Magnetic moments of OsFe2Si2P10 (P-1)

The starting structure is that of OsP4 (P-1), with the Os on one of its sites replaced by Fe, and the P on one of its sites replaced by Si.

VASP relaxed the atoms and the lattice in PBE, with PBE PAW potentials (Si, P, Fe_pv, Os), a 520 eV cutoff, Gaussian smearing of 0.1 eV and 6×4×4 k-points along the computed cell's own vectors. The spins are collinear and spin–orbit coupling is left out, so no moment has an orbital part. An atom's moment is the part within a sphere round it, so the atoms' moments needn't add up to the cell's.

Computing times, on virtual CPUs of a shared Intel Xeon server
Method | k-points | Work | Runs | Total CPU time
PBE (VASP) | 6×4×4 | 1 cell of 15 atoms, relaxed | 7 | 2.3 h
A total includes any relaxation, mostly from another method's geometry, and further runs for band edges, spin states, other properties or references, whose cells and meshes can differ.

The PBE formation energy is against the pure elements, each relaxed by the same method, and has no fitted corrections. In a test on known compounds, such values lay typically 0.05 eV per atom from measured enthalpies, and over 0.18 in one case of ten. It doesn't show whether the crystal is stable against other compounds.

Property | Method and value
Net spin moment of the 15-atom cell | PBE gives 0.00 μB
Formation energy | PBE gives −0.299 eV/atom
Volume | PBE gives 15.07 Å³ per atom

In PBE the state given has no atom with a moment of 0.1 μB or more, and no gap or one of under 0.1 eV. Its spins started with sizes of 3 μB on Fe. The crystal was first relaxed from a start with parallel spins, and one other pattern of signs was then tried at that geometry. That ended with much the same moments as the first. An order that wasn't tried may lie lower. The relaxation kept the symmetry of the atoms and their starting spins. Any distortions of under 0.02 Å were then averaged out.

The crystal is triclinic (P-1). Its 15-atom cell in extended XYZ format, in Å:
15
Lattice="4.8112 -0.0305 -0.0466 -1.3677 6.8415 0.1892 -0.0991 -2.5316 6.8099" pbc="T T T"
Si 2.87 5.019 1.665
Si 0.474 -0.74 5.287
P 2.577 2.613 3.822
P 0.768 1.666 3.13
P 3.474 1.716 0.887
P -0.129 2.563 6.066
P 1.015 3.945 0.831
P 2.33 0.335 6.122
P 0.26 4.822 3.951
P 3.084 -0.542 3.002
P 1.652 3.768 5.421
P 1.693 0.512 1.531
Fe -0.623 3.234 2.521
Fe 3.968 1.045 4.432
Os 0 0 0

Spin moments in μB, in the same order of atoms:
PBE: 0.00 0.00 0.00 0.00 0.00 0.00 0.00 0.00 0.00 0.00 0.00 0.00 0.00 0.00 0.00